Relaxed structures: Sn3Se4S2

In a sheet of Sn3Se4S2, a fraction x of the Se atoms was replaced by O. Every composition used one cell of 9 atoms with 4 of these sites, and the atoms and the in-plane lattice relaxed.

A sheet of Sn3Se4S2, relaxed in r2SCAN+D3(BJ) (VASP):
9
Lattice="0 6.5107 0 -5.6382 -3.2554 0 0 0 16.2205" pbc="T T F"
Se -5.631 -1.081 6.518
Se -3.766 2.175 6.518
S -1.879 5.418 6.676
Sn -3.72 0 8.11
Sn -0.039 0 8.11
Sn -1.879 3.255 8.11
S -1.879 1.093 9.544
Se -3.766 -2.175 9.702
Se -5.631 1.081 9.702

A sheet of Sn3Se4S2, relaxed in PBE (CP2K):
9
Lattice="0 6.6451 0 -5.7543 -3.3226 0 0 0 16.2205" pbc="T T F"
Se -5.748 -1.104 6.489
Se -3.842 2.219 6.489
S -1.918 5.532 6.647
Sn -3.801 0 8.11
Sn -0.035 0 8.11
Sn -1.918 3.323 8.11
S -1.918 1.113 9.573
Se -3.842 -2.219 9.732
Se -5.748 1.104 9.732

A sheet of Sn3Se3S2O, relaxed in PBEsol (GPAW):
9
Lattice="0.0004 6.3043 0 -5.4579 -3.1525 0 0 0 16.0874" pbc="T T F"
Se -5.449 -1.046 6.322
S -1.819 5.244 6.479
O -3.643 2.104 7.122
Sn -3.609 0.112 7.963
Sn -5.389 3.094 7.956
Sn -1.917 3.096 7.963
S -1.769 1.029 9.418
Se -3.648 -2.048 9.585
Se -0.045 4.173 9.585

A sheet of Sn3Se3S2O, relaxed in r2SCAN+D3(BJ) (VASP):
9
Lattice="-0.0002 6.3175 0 -5.4696 -3.1585 0 0 0 16.0874" pbc="T T F"
Se -5.462 -1.048 6.327
S -1.823 5.256 6.486
O -3.651 2.109 7.136
Sn -3.617 0.115 7.963
Sn -5.399 3.1 7.956
Sn -1.924 3.102 7.963
S -1.776 1.033 9.41
Se -3.655 -2.056 9.576
Se -0.042 4.183 9.576

A sheet of Sn3Se3S2O, relaxed in PBE (CP2K):
9
Lattice="-0.0009 6.459 0 -5.5921 -3.2287 0 0 0 16.0874" pbc="T T F"
Se -5.585 -1.071 6.3
S -1.864 5.376 6.459
O -3.732 2.155 7.103
Sn -3.701 0.11 7.965
Sn -5.525 3.175 7.96
Sn -1.959 3.175 7.965
S -1.819 1.056 9.436
Se -3.735 -2.102 9.602
Se -0.044 4.279 9.602

A sheet of Sn3Se2S2O2, relaxed in PBEsol (GPAW):
9
Lattice="0.0044 6.1014 0 -5.2932 -3.0545 0 0 0 15.971" pbc="T T F"
Se -3.525 1.974 6.309
S -1.705 5.099 6.476
O -0.034 2.06 7.148
Sn -5.24 -2.926 7.988
Sn -3.581 -0.131 7.983
Sn -1.761 3.049 7.985
O -3.489 4.039 8.823
S -1.818 1 9.495
Se 0.002 4.125 9.662

A sheet of Sn3Se2S2O2, relaxed in r2SCAN+D3(BJ) (VASP):
9
Lattice="0.0036 6.1044 0 -5.2975 -3.0553 0 0 0 15.971" pbc="T T F"
Se -3.528 1.978 6.314
S -1.709 5.101 6.482
O -0.036 2.062 7.16
Sn -5.243 -2.924 7.988
Sn -3.585 -0.133 7.983
Sn -1.763 3.051 7.985
O -3.491 4.04 8.811
S -1.818 1.001 9.489
Se 0.002 4.124 9.657

A sheet of Sn3Se2S2O2, relaxed in PBE (CP2K):
9
Lattice="-0.0002 6.2465 0 -5.4242 -3.1231 0 0 0 15.971" pbc="T T F"
Se -3.614 2.025 6.292
S -1.754 5.223 6.458
O -0.036 2.106 7.131
Sn -5.37 -2.997 7.987
Sn -3.671 -0.126 7.984
Sn -1.808 3.123 7.985
O -3.58 4.141 8.84
S -1.863 1.024 9.513
Se -0.002 4.221 9.679

A sheet of Sn3SeS2O3, relaxed in PBEsol (GPAW):
9
Lattice="0.0098 5.9237 0 -5.1316 -2.9704 0 0 0 15.8546" pbc="T T F"
S -1.769 -0.962 6.283
O -5.125 -1.047 6.94
O -3.373 2 6.94
Sn -5.071 2.926 7.84
Sn -1.647 2.918 7.844
Sn -3.518 0.061 7.852
O -0.031 3.972 8.691
S -1.699 0.943 9.392
Se -3.374 3.957 9.565

A sheet of Sn3SeS2O3, relaxed in r2SCAN+D3(BJ) (VASP):
9
Lattice="0.0106 5.9225 0 -5.1305 -2.9704 0 0 0 15.8546" pbc="T T F"
S -1.768 -0.963 6.285
O -5.122 -1.049 6.95
O -3.37 2 6.951
Sn -5.069 2.924 7.84
Sn -1.645 2.916 7.844
Sn -3.52 0.062 7.851
O -0.032 3.972 8.679
S -1.699 0.943 9.385
Se -3.374 3.956 9.559

A sheet of Sn3SeS2O3, relaxed in PBE (CP2K):
9
Lattice="0.0132 6.0738 0 -5.2605 -3.0483 0 0 0 15.8546" pbc="T T F"
S -1.814 -0.985 6.266
O -5.255 -1.078 6.925
O -3.454 2.049 6.926
Sn -5.198 2.997 7.841
Sn -1.689 2.993 7.844
Sn -3.603 0.058 7.855
O -0.028 4.071 8.702
S -1.741 0.966 9.408
Se -3.456 4.056 9.579

A sheet of Sn3S2O4, relaxed in PBEsol (GPAW):
9
Lattice="0 5.7536 0 -4.9629 -2.8768 0 0 0 15.7382" pbc="T T F"
S -1.654 -0.918 6.263
O -3.272 1.898 6.938
O -0.037 1.898 6.938
Sn -3.391 0 7.869
Sn -4.88 2.877 7.869
Sn -1.654 2.877 7.869
O -3.272 3.855 8.8
O -0.037 3.855 8.8
S -1.654 0.918 9.475

A sheet of Sn3S2O4, relaxed in r2SCAN+D3(BJ) (VASP):
9
Lattice="0 5.7479 0 -4.9568 -2.874 0 0 0 15.7382" pbc="T T F"
S -1.652 -0.917 6.265
O -3.267 1.895 6.948
O -0.038 1.895 6.948
Sn -3.389 0 7.869
Sn -4.873 2.874 7.869
Sn -1.652 2.874 7.869
O -3.267 3.853 8.791
O -0.038 3.853 8.791
S -1.652 0.917 9.473

A sheet of Sn3S2O4, relaxed in PBE (CP2K):
9
Lattice="0 5.8966 0 -5.0834 -2.9483 0 0 0 15.7382" pbc="T T F"
S -1.694 -0.938 6.248
O -3.351 1.945 6.925
O -0.038 1.945 6.925
Sn -3.471 0 7.869
Sn -5.001 2.948 7.869
Sn -1.694 2.948 7.869
O -3.351 3.951 8.813
O -0.038 3.951 8.813
S -1.694 0.938 9.49
